Crystal record: Hf2NbIr9 (P-3m1)

Hf2NbIr9 was derived from NbIr3 (Pm-3m) by replacing 66.7% of the Nb by Hf in an ordered pattern.

How was it computed?
r2SCAN: meta-GGA DFT (our DFT code), gave the structure
HSE06: hybrid DFT (our DFT code), relaxed for itself
PBEsol: plane-wave DFT (our DFT code), relaxed for itself

Computing times, on virtual CPUs of a shared AMD EPYC server
Method | k-points | One run
r2SCAN (our DFT code) | 7×7×5 | 79 s on 1 CPU
PBEsol (our DFT code) | 7×7×5 | 48 s on 1 CPU
revTPSS (VASP) | 7×7×5 | not given
HSE06 (our DFT code) | 7×7×5 | 68 s on 12 CPUs
One run is the wall time to compute the 12-atom cell from scratch, at fixed geometry with those k-points, plus any analysis of its bands, orbitals and charges, which differs between methods.

HSE06 tends to make a metal's bands too wide and its moments too large, so a GGA is often nearer to measurement. The density of states is a broadened average over interpolated bands, and can be 20% or more from the value at the Fermi level itself.

Where are the atoms?
The crystal is trigonal (P-3m1). Its primitive cell in extended XYZ format, in Å:
12
Lattice="-3.9266 0 -3.9266 3.9266 3.9266 0 3.9277 -3.9277 -3.9277" pbc="T T T"
Hf 3.923 -3.923 -3.923
Hf 3.933 -0.006 -3.933
Nb 0 0 -3.927
Ir -0.002 -1.945 -5.872
Ir 3.927 1.963 -1.964
Ir 0.003 1.945 -1.982
Ir -1.945 -0.003 -1.982
Ir 1.945 0.002 -5.872
Ir 1.964 0 -1.964
Ir -1.945 1.945 -3.929
Ir 1.945 -1.945 -3.925
Ir 1.964 1.963 -3.927

What does the calculation predict?
Property | Method and value
Formation energy (eV/atom) | r2SCAN gives −0.801, HSE06 gives −0.898, PBEsol gives −0.734
Volume per atom (Å³) | r2SCAN gives 15.14, HSE06 gives 14.98, PBEsol gives 14.93
Bulk modulus (GPa) | r2SCAN gives 313, HSE06 gives 325, PBEsol gives 320
Density of states within 0.4 eV of E_F (states/eV per atom) | r2SCAN gives 0.54, HSE06 gives 0.37, PBEsol gives 0.58

It has no band gap in r2SCAN, and the states at the Fermi level are mainly Ir d. It has none in HSE06 either.

What is known of its stability?
At 0 K, PBEsol finds no imaginary vibration at the zone centre. Its r2SCAN energy of mixing from NbIr3 and HfIr3 in the Pm-3m structure is −14 meV/atom.